Relaxed structures: SrAl2Si2

Films of SrAl2Si2 with (11-20) faces were cut to different thicknesses. Each has the bulk's composition, and bare surfaces. Indices refer to the conventional cell of the ordered crystal (P-3m1). The in-plane lattice was held at the bulk's, and all atoms relaxed.

The (11-20) surface of SrAl2Si2 (P-3m1), 4.2 Å film, relaxed in PBE (GPAW):
10
Lattice="7.4479 0 0 0 7.2891 0 0 0 15.1043" pbc="T T F"
Si 5.384 1.186 6.362
Si 2.064 6.103 6.362
Sr 0 3.645 6.645
Al 2.891 1.083 6.839
Al 4.557 6.206 6.839
Al 4.557 2.561 8.265
Al 2.891 4.728 8.265
Sr 0 0 8.459
Si 2.064 2.459 8.743
Si 5.384 4.83 8.743

The (11-20) surface of SrAl2Si2 (P-3m1), 6.3 Å film, relaxed in PBE (GPAW):
15
Lattice="7.4479 0 0 0 7.2891 0 0 0 17.2087" pbc="T T F"
Si 5.289 1.288 6.339
Si 2.159 6.001 6.339
Sr 0 3.645 6.409
Al 2.884 1.048 6.783
Al 4.564 6.241 6.783
Sr 0 0 8.604
Al 4.702 2.309 8.604
Si 1.994 2.552 8.604
Si 5.454 4.737 8.604
Al 2.746 4.98 8.604
Al 2.884 1.048 10.425
Al 4.564 6.241 10.425
Sr 0 3.645 10.8
Si 5.289 1.288 10.869
Si 2.159 6.001 10.869

The (11-20) surface of SrAl2Si2 (P-3m1), 8.4 Å film, relaxed in PBE (GPAW):
20
Lattice="7.4479 0 0 0 7.2891 0 0 0 19.313" pbc="T T F"
Si 5.301 1.271 6.367
Si 2.147 6.018 6.367
Sr 0 3.645 6.508
Al 2.898 1.064 6.783
Al 4.55 6.225 6.783
Sr 0 0 8.445
Al 4.661 2.391 8.589
Si 2.021 2.49 8.628
Si 5.427 4.799 8.628
Al 2.787 4.898 8.589
Si 5.427 1.154 10.685
Al 2.787 1.254 10.724
Al 4.661 6.036 10.724
Si 2.021 6.135 10.685
Sr 0 3.645 10.868
Al 4.55 2.58 12.53
Al 2.898 4.709 12.53
Sr 0 0 12.805
Si 2.147 2.374 12.946
Si 5.301 4.916 12.946
